Relaxed structures: Bi2Sb2Se3Te3

In a sheet of Bi2Sb2Se3Te3, one Se atom in 6 (3-fold site) was replaced by S, As or I. All runs used one cell of 20 atoms, in which the atoms and the in-plane lattice relaxed.

A sheet of Bi2Sb2Se3Te3, relaxed in r2SCAN:
20
Lattice="7.2819 4.2174 0 -7.2819 4.2174 0 0 0 20.7546" pbc="T T F"
Te -4.758 4.217 6.545
Te 2.524 4.217 6.545
Se -1.299 2.109 6.996
Se -1.299 6.326 6.996
Bi 1.248 2.109 8.32
Bi 1.248 6.326 8.32
Sb -2.452 4.217 8.473
Sb 4.83 4.217 8.473
Te 0 0 10.377
Se -3.641 2.109 10.377
Se 3.641 2.109 10.377
Te 0 4.217 10.377
Sb -4.83 4.217 12.282
Sb 2.452 4.217 12.282
Bi -1.248 2.109 12.434
Bi -1.248 6.326 12.434
Se 1.299 2.109 13.759
Se 1.299 6.326 13.759
Te -2.524 4.217 14.209
Te 4.758 4.217 14.209

A sheet of Bi2Sb2Se3Te3, relaxed in PBEsol:
20
Lattice="7.1939 4.1652 0 -7.1939 4.1652 0 0 0 20.7546" pbc="T T F"
Te -4.689 4.165 6.56
Te 2.505 4.165 6.56
Se -1.297 2.083 7.011
Se -1.297 6.248 7.011
Bi 1.232 2.083 8.338
Bi 1.232 6.248 8.338
Sb -2.434 4.165 8.506
Sb 4.76 4.165 8.506
Te 0 0 10.377
Se -3.597 2.083 10.377
Se 3.597 2.083 10.377
Te 0 4.165 10.377
Sb -4.76 4.165 12.249
Sb 2.434 4.165 12.249
Bi -1.232 2.083 12.417
Bi -1.232 6.248 12.417
Se 1.297 2.083 13.743
Se 1.297 6.248 13.743
Te -2.505 4.165 14.195
Te 4.689 4.165 14.195

S substituting for Se (3-fold site) in a sheet of Bi2Sb2Se3Te3, 1 in 6, relaxed in r2SCAN:
20
Lattice="7.2661 4.2051 0 -7.2661 4.2051 0 0 0 20.7546" pbc="T T F"
Te -4.742 4.209 6.54
Te 2.524 4.201 6.54
Se -1.292 2.103 7.003
Se -1.3 6.308 6.981
Bi 1.21 6.308 8.272
Bi 1.27 2.103 8.351
Sb -2.446 4.176 8.486
Sb 4.82 4.234 8.486
Se -3.595 2.103 10.399
Se 3.622 2.103 10.395
Te 0.003 4.217 10.378
Te 0.003 8.398 10.378
Sb 2.427 4.131 12.312
Sb -4.839 4.279 12.312
Bi -1.287 2.103 12.383
Bi -1.21 6.308 12.498
S 1.308 2.103 13.588
Se 1.296 6.308 13.796
Te -2.519 4.201 14.224
Te 4.747 4.209 14.224

S substituting for Se (3-fold site) in a sheet of Bi2Sb2Se3Te3, 1 in 6, relaxed in PBEsol:
20
Lattice="7.1714 4.1528 0 -7.1714 4.1528 0 0 0 20.7546" pbc="T T F"
Te -4.672 4.154 6.552
Te 2.5 4.152 6.552
Se -1.294 2.076 7.008
Se -1.295 6.229 7.008
Bi 1.232 2.076 8.345
Bi 1.224 6.229 8.327
Sb -2.429 4.146 8.513
Sb 4.743 4.16 8.513
Se -3.577 2.076 10.409
Se 3.586 2.076 10.383
Te 0 4.16 10.378
Te 0 8.298 10.378
Sb 2.412 4.115 12.269
Sb -4.76 4.19 12.269
Bi -1.217 2.076 12.413
Bi -1.219 6.229 12.452
S 1.296 2.076 13.582
Se 1.292 6.229 13.767
Te -2.496 4.15 14.213
Te 4.675 4.156 14.213

As substituting for Se (3-fold site) in a sheet of Bi2Sb2Se3Te3, 1 in 6, relaxed in r2SCAN:
20
Lattice="7.2297 4.2086 0 -7.2297 4.2086 0 0 0 20.7546" pbc="T T F"
Te -4.7 4.202 6.512
Te 2.53 4.215 6.512
Se -1.328 6.313 6.931
Se -1.304 2.104 6.98
Bi 1.181 6.313 8.233
Bi 1.269 2.104 8.29
Sb -2.452 4.15 8.497
Sb 4.777 4.268 8.497
Se 3.611 6.313 10.08
Te 0.011 0.008 10.361
Se 3.616 2.104 10.409
Te 0.011 4.2 10.361
Sb 2.396 4.094 12.404
Sb -4.833 4.323 12.404
Bi -1.195 6.313 12.414
Bi -1.184 2.104 12.506
Se 1.292 6.313 13.796
As 1.278 2.104 13.899
Te -2.487 4.237 14.23
Te 4.743 4.18 14.23

As substituting for Se (3-fold site) in a sheet of Bi2Sb2Se3Te3, 1 in 6, relaxed in PBEsol:
20
Lattice="7.15 4.1449 0 -7.15 4.1449 0 0 0 20.7546" pbc="T T F"
Te -4.627 4.123 6.527
Te 2.523 4.166 6.527
Se -1.309 2.072 6.981
Se -1.32 6.217 6.983
Bi 1.235 2.072 8.26
Bi 1.198 6.217 8.306
Sb -2.432 4.112 8.536
Sb 4.718 4.178 8.536
Se 3.546 6.217 10.206
Te 0.02 0.026 10.36
Se 3.572 2.072 10.385
Te 0.02 4.119 10.36
Sb 2.379 4.059 12.351
Sb -4.771 4.231 12.351
Bi -1.203 6.217 12.357
Bi -1.169 2.072 12.489
Se 1.276 6.217 13.761
As 1.285 2.072 13.871
Te 4.678 4.111 14.199
Te -2.472 4.178 14.199

I substituting for Se (3-fold site) in a sheet of Bi2Sb2Se3Te3, 1 in 6, relaxed in r2SCAN:
20
Lattice="7.3477 4.3274 0 -7.3477 4.3274 0 0 0 20.7546" pbc="T T F"
Te -4.826 4.348 6.579
Te 2.522 4.307 6.579
Se -1.36 6.491 7.004
Se -1.353 2.164 7.071
Bi 1.215 6.491 8.251
Bi 1.241 2.164 8.361
Sb 4.886 4.289 8.408
Sb -2.462 4.366 8.408
Te 0.007 4.336 10.36
Se -3.645 6.491 10.351
Te 0.007 8.647 10.36
Se 3.666 6.491 10.589
Sb -4.795 4.165 12.208
Sb 2.553 4.49 12.208
Bi -1.31 6.491 12.331
Bi -1.3 2.164 12.403
Se 1.37 6.491 13.651
Te -2.519 4.315 14.124
Te 4.828 4.34 14.124
I 1.275 2.164 14.176

I substituting for Se (3-fold site) in a sheet of Bi2Sb2Se3Te3, 1 in 6, relaxed in PBEsol:
20
Lattice="7.2554 4.2696 0 -7.2554 4.2696 0 0 0 20.7546" pbc="T T F"
Te -4.757 4.289 6.613
Te 2.499 4.251 6.613
Se -1.361 6.404 7.034
Se -1.358 2.135 7.108
Bi 1.204 6.404 8.298
Bi 1.222 2.135 8.397
Sb 4.801 4.232 8.468
Sb -2.454 4.307 8.468
Te 0.003 4.28 10.376
Se -3.621 6.404 10.374
Te 0.003 8.529 10.376
Se -3.625 2.135 10.482
Sb -4.722 4.147 12.144
Sb 2.533 4.393 12.144
Bi -1.315 2.135 12.354
Bi -1.246 6.404 12.381
Se 1.376 6.404 13.63
I 1.318 2.135 14.054
Te -2.506 4.249 14.117
Te 4.75 4.29 14.117
